Relaxed structures: Sc5Ta5Ge6

One point defect at a time was put into Sc5Ta5Ge6: Sc vacancy (site 4 of 4); Ge vacancy (site 1 of 6); Ta vacancy (site 1 of 4). The perfect cell has 32 atoms. Its lattice was held, and the atoms relaxed.

Sc5Ta5Ge6 (Pm), relaxed in PBE:
{"group": "Pm", "cell": {"a": 7.795, "b": 5.453, "c": 7.81, "beta": 119.28}, "sites": [["Ge", "1a", 0.0029, 0, 0.3975], ["Ge", "1a", 0.3895, 0, 0.9988], ["Ge", "1a", 0.6103, 0, 0.6102], ["Ge", "1b", 0.0003, 0.5, 0.6106], ["Ge", "1b", 0.3877, 0.5, 0.3896], ["Ge", "1b", 0.6096, 0.5, 0.9973], ["Sc", "1a", 0.251, 0, 0.252], ["Sc", "1a", 0.7515, 0, 0.9969], ["Sc", "1b", 0.0019, 0.5, 0.2475], ["Sc", "2c", 0.6666, 0.2513, 0.3359], ["Ta", "1a", 0.0034, 0, 0.7532], ["Ta", "1b", 0.2514, 0.5, 0.992], ["Ta", "1b", 0.7405, 0.5, 0.7416], ["Ta", "2c", 0.3334, 0.2501, 0.6705]]}

A neutral Sc vacancy (site 4 of 4) in Sc5Ta5Ge6 (Pm), 32-atom cell, relaxed in r2SCAN:
31
Lattice="-3.9154 0 6.8058 7.754 5.4323 -0.0445 -7.754 5.4323 0.0445" pbc="T T T"
Sc 5.848 5.432 0.022
Ge -3.035 2.651 0.066
Ta 1.952 2.757 0.057
Ge -4.756 5.432 0.084
Ta 1.952 8.107 0.057
Ge -3.035 8.214 0.066
Ta 1.032 5.432 1.65
Ta -0.997 2.655 1.729
Ta -6.824 5.432 1.723
Ta -0.997 8.21 1.729
Ta -3.873 4.066 2.239
Ta 3.829 4.085 2.23
Ta -3.873 6.799 2.239
Ta 3.829 6.779 2.23
Ge -1.511 5.432 2.406
Ge 1.509 2.687 2.648
Ge 1.509 8.177 2.648
Ge -9.293 5.432 2.75
Ge -5.418 5.432 4.055
Ge 2.326 5.432 4.108
Ge -2.411 2.683 4.157
Ge -2.411 8.182 4.157
Sc -0.075 4.064 4.43
Sc -0.075 6.801 4.43
Sc -7.768 4.067 4.63
Sc -7.768 6.797 4.63
Sc -2.932 5.432 5.064
Sc -4.84 2.744 5.181
Sc -10.688 5.432 5.171
Sc -4.84 8.12 5.181
Ge -0.856 5.432 6.762

A neutral Sc vacancy (site 4 of 4) in Sc5Ta5Ge6 (Pm), 32-atom cell, relaxed in PBE:
31
Lattice="-3.9357 0 6.8347 7.7945 5.4534 -0.0444 -7.7945 5.4534 0.0444" pbc="T T T"
Sc 5.879 5.453 0.018
Ge -3.055 2.675 0.065
Ta 1.959 2.762 0.058
Ge -4.767 5.453 0.082
Ta 1.959 8.145 0.058
Ge -3.055 8.232 0.065
Ta -0.994 2.654 1.731
Ta -6.862 5.453 1.721
Ta 1.033 5.453 1.653
Ta -0.994 8.253 1.731
Ta 3.851 4.1 2.239
Ta 3.851 6.807 2.239
Ta -3.897 4.083 2.26
Ta -3.897 6.824 2.26
Ge -1.524 5.453 2.409
Ge 1.518 2.701 2.665
Ge 1.518 8.206 2.665
Ge -9.346 5.453 2.761
Ge -5.453 5.453 4.077
Ge 2.336 5.453 4.119
Ge -2.421 2.695 4.172
Ge -2.421 8.212 4.172
Sc -0.077 4.082 4.449
Sc -0.077 6.825 4.449
Sc -7.808 4.084 4.642
Sc -7.808 6.823 4.642
Sc -2.951 5.453 5.094
Sc -4.861 2.753 5.21
Sc -10.746 5.453 5.202
Sc -4.861 8.153 5.21
Ge -0.857 5.453 6.79

A neutral Ge vacancy (site 1 of 6) in Sc5Ta5Ge6 (Pm), 32-atom cell, relaxed in r2SCAN:
31
Lattice="-3.9154 0 6.8058 7.754 5.4323 -0.0445 -7.754 5.4323 0.0445" pbc="T T T"
Ge -2.967 2.716 0.03
Sc -1.867 5.379 0.04
Ge 3.014 5.414 -0.005
Ge -4.74 5.45 0.039
Sc 5.887 5.486 -0.004
Ta 2.055 8.148 -0.003
Ta 1.602 2.716 0.112
Ta -0.908 2.716 1.719
Ta 0.99 5.321 1.696
Ta -6.764 5.544 1.74
Ta -1.134 8.148 1.712
Ta 3.889 4.06 2.131
Ta -3.923 4.076 2.249
Ta -3.865 6.804 2.175
Ta 3.831 6.789 2.205
Ge 1.428 8.148 2.537
Ge -1.509 0.036 2.652
Ge -1.509 5.396 2.652
Ge 1.56 2.716 2.759
Ge -2.397 2.716 4.147
Ge 2.348 5.39 4.077
Ge -5.406 5.475 4.121
Ge -2.421 8.148 4.137
Sc -7.786 4.08 4.527
Sc -0.032 6.785 4.483
Sc -0.02 4.042 4.611
Sc -7.774 6.823 4.655
Sc -4.868 2.716 5.045
Sc 4.823 5.424 5.026
Sc -2.931 5.441 5.07
Sc -4.822 8.148 5.256

A neutral Ge vacancy (site 1 of 6) in Sc5Ta5Ge6 (Pm), 32-atom cell, relaxed in PBE:
31
Lattice="-3.9357 0 6.8347 7.7945 5.4534 -0.0444 -7.7945 5.4534 0.0444" pbc="T T T"
Ge -2.988 2.727 0.031
Sc -1.87 5.402 0.04
Ge -4.765 5.454 0.038
Ge 3.03 5.453 -0.007
Sc 5.925 5.505 -0.004
Ta 2.055 8.18 -0.006
Ta 1.596 2.727 0.119
Ta -0.902 2.727 1.719
Ta 0.987 5.325 1.692
Ta -6.808 5.582 1.736
Ta -1.142 8.18 1.71
Ta 3.914 4.076 2.131
Ta -3.881 6.831 2.175
Ta 3.852 6.815 2.218
Ta -3.942 4.091 2.262
Ge 1.434 8.18 2.551
Ge -1.52 0.037 2.668
Ge -1.52 5.416 2.668
Ge 1.575 2.727 2.785
Ge 2.359 5.411 4.081
Ge -5.436 5.496 4.125
Ge -2.432 8.18 4.148
Ge -2.4 2.727 4.162
Sc -7.826 4.097 4.547
Sc -0.031 6.81 4.503
Sc -0.014 4.061 4.643
Sc -7.809 6.845 4.687
Sc -4.89 2.727 5.072
Sc 4.843 5.443 5.053
Sc -2.951 5.464 5.097
Sc -4.843 8.18 5.292

A neutral Ta vacancy (site 1 of 4) in Sc5Ta5Ge6 (Pm), 32-atom cell, relaxed in r2SCAN:
31
Lattice="-3.9154 0 6.8058 7.754 5.4323 -0.0445 -7.754 5.4323 0.0445" pbc="T T T"
Sc -1.905 5.421 0.018
Sc 5.842 5.447 -0.003
Ta 1.98 8.097 0.029
Ge -3.001 2.704 0.054
Ta 1.898 2.851 0.056
Ge -4.718 5.523 0.126
Ge -3.051 8.117 0.081
Ta -0.973 2.682 1.75
Ta -6.812 5.299 1.699
Ta 0.97 5.411 1.658
Ta -0.997 8.267 1.743
Ta 3.842 3.989 2.199
Ta -3.917 4.116 2.235
Ta 3.848 6.782 2.212
Ge 1.561 2.616 2.627
Ge -1.554 5.439 2.619
Ge 1.503 8.123 2.63
Ge -1.539 0.021 2.677
Ge -5.417 5.446 4.068
Ge 2.351 5.43 4.073
Ge -2.424 8.157 4.13
Ge -2.402 2.723 4.15
Sc -0.018 4.063 4.47
Sc -0.061 6.804 4.461
Sc -7.802 4.068 4.613
Sc -7.77 6.805 4.572
Sc -4.848 2.71 5.131
Sc -2.926 5.439 5.056
Sc -10.672 5.438 5.164
Sc -4.854 8.176 5.18
Ge -0.885 5.448 6.786

A neutral Ta vacancy (site 1 of 4) in Sc5Ta5Ge6 (Pm), 32-atom cell, relaxed in PBE:
31
Lattice="-3.9357 0 6.8347 7.7945 5.4534 -0.0444 -7.7945 5.4534 0.0444" pbc="T T T"
Sc -1.903 5.437 0.013
Sc 5.874 5.47 -0.002
Ta 1.986 8.137 0.026
Ge -3.021 2.722 0.055
Ta 1.883 2.874 0.058
Ge -4.733 5.562 0.131
Ge -3.082 8.142 0.087
Ta -0.96 2.698 1.746
Ta -6.859 5.297 1.689
Ta 0.968 5.415 1.664
Ta -0.992 8.302 1.74
Ta 3.858 4.005 2.212
Ta -3.935 4.135 2.246
Ta 3.871 6.808 2.223
Ge 1.584 2.606 2.648
Ge -1.573 5.474 2.633
Ge 1.515 8.145 2.644
Ge -1.551 0.021 2.691
Ge -5.444 5.476 4.068
Ge 2.362 5.45 4.085
Ge -2.436 8.184 4.14
Ge -2.411 2.737 4.158
Sc -0.017 4.079 4.489
Sc -0.061 6.829 4.488
Sc -7.839 4.085 4.627
Sc -7.808 6.829 4.591
Sc -2.946 5.458 5.088
Sc -4.868 2.721 5.157
Sc -10.73 5.459 5.195
Sc -4.875 8.213 5.223
Ge -0.889 5.47 6.817
